Crystal record: Mg2AgF5 (Cmcm)

The starting structure is a calculated one from the Alexandria database (agm005943197).

Method
We optimised the atoms and lattice with plane-wave HSE06, keeping the symmetry. For comparison we relaxed it with r2SCAN, the machine-learned potential PET-MAD-S 1.6 and r2SCAN+D3(BJ).

Computing times, on virtual CPUs of a shared AMD EPYC server
Method | k-points | One run
HSE06 | 7×7×3 | 57 s on 6 CPUs
r2SCAN | 7×7×3 | 66 s on 1 CPU
r2SCAN+D3(BJ) | 7×7×3 | 51 s on 2 CPUs
PBE0-1/3 | 4×4×2 | 69 s on 2 CPUs
PET-MAD-S 1.6 | n/a | under 1 s on 1 CPU
One run is the wall time to compute the 16-atom cell from scratch, at fixed geometry with those k-points, plus any analysis of its bands, orbitals and charges, which differs between methods. Semilocal runs correct the energies, forces and stresses of PBE0-1/3 for a coarse k-mesh, and a single run's time leaves them out.

Properties
Property | HSE06 | r2SCAN | PET-MAD-S 1.6 | r2SCAN+D3(BJ)
Band gap (eV) | 4.33 | 2.78 | n/a | 2.78
Formation energy (eV/atom) | −3.008 | −3.122 | −3.145 | −3.135
Volume per atom (Å³) | 12.69 | 12.36 | 12.28 | 12.17
Bulk modulus (GPa) | n/a | n/a | 77 | n/a
Harmonic-mean electron mass (m_e) | n/a | 0.573 | n/a | 0.573
Shear modulus (GPa) | n/a | n/a | 31 | n/a

In HSE06 the gap is direct. PBE0-1/3 typically makes a semiconductor's gap 1.1 eV too wide. The hybrid PBE0-1/3 in a DFT program disagrees on the band gap, giving 6.05 eV.

Stability
At 0 K, PBEsol in a DFT program finds no imaginary vibration at the zone centre.

Structure
data_Mg2AgF5
_symmetry_space_group_name_H-M 'Cmcm'
_symmetry_Int_Tables_number 63
_cell_length_a 3.896
_cell_length_b 10.315
_cell_length_c 10.103
_cell_angle_alpha 90
_cell_angle_beta 90
_cell_angle_gamma 90
loop_
_atom_site_label
_atom_site_fract_x
_atom_site_fract_y
_atom_site_fract_z
F1 0 0.6889 0.25
F2 0 0.1779 0.0348
F3 0 0.4559 0.1118
Mg1 0 0.6419 0.0603
Ag1 0 0.0746 0.75

Mg has 6 F at 1.98 to 2.09 Å; Ag has 5 F at 2.42 to 2.44 Å.